CsMgTlTe2 (C2/m)

The starting structure is a calculated one from the Alexandria database (agm004992704).

Our DFT code relaxed the cell in PBEsol, with our DFT code's soft PAW datasets, plane waves to 420 eV, Gaussian smearing of 0.02 eV. That geometry also served for the hybrid HSE06 (VASP) and r2SCAN (VASP). A copy was also relaxed with the machine-learned potential PET-MAD-S 1.6+D3(BJ).

Computing times, on virtual CPUs of a shared Intel Xeon server
Method | k-points | One run
PBEsol (our DFT code) | 5×5×3 | 96 s on 1 CPU
r2SCAN (VASP) | 5×5×3 | not given
HSE06 (VASP) | 3×3×2 | not given
HSEsol (our DFT code) | 3×3×2 | 2.1 min on 2 CPUs
PET-MAD-S 1.6+D3(BJ) | n/a | under 1 s on 1 CPU
One run is the wall time to compute the 10-atom cell from scratch, at fixed geometry with those k-points, plus any analysis of its bands, orbitals and charges, which differs between methods.

Spin-orbit coupling is left out of the properties listed below, though the crystal holds Te and Tl.

The crystal is monoclinic (C2/m). Its primitive cell in POSCAR format:
CsMgTlTe2
1.0
0 -4.6791 0
-9.4645 2.3395 0.0398
4.935 0 -8.8316
Mg Te Cs Tl
2 4 2 2
Direct
0.932 0.864 0.5629
0.068 0.136 0.4371
0.8958 0.7917 0.2565
0.1042 0.2083 0.7435
0.6267 0.2535 0.37
0.3733 0.7465 0.63
0.7751 0.5503 0.7891
0.2249 0.4497 0.2109
0.5521 0.1042 0.8922
0.4479 0.8958 0.1078

Mg has 4 Te at 2.81 to 2.85 Å.

Property | Method and value
Band gap (eV) | PBEsol gives 1.39, HSE06 gives 1.98, r2SCAN gives 1.67
Formation energy (eV/atom) | PBEsol gives −0.757, PET-MAD-S 1.6+D3(BJ) gives −0.978
Volume per atom (Å³) | PBEsol gives 39.02, PET-MAD-S 1.6+D3(BJ) gives 39.29
Bulk modulus (GPa) | PBEsol gives 14, PET-MAD-S 1.6+D3(BJ) gives 17
Harmonic-mean electron mass (m_e) | PBEsol gives 0.611, r2SCAN gives 0.600
Harmonic-mean hole mass (m_e) | r2SCAN gives 3.27
Shear modulus (GPa) | PBEsol gives 7, PET-MAD-S 1.6+D3(BJ) gives 10

In PBEsol the gap is indirect; the valence edge is mainly Te p.

At 0 K, PBEsol finds no imaginary vibration at the zone centre.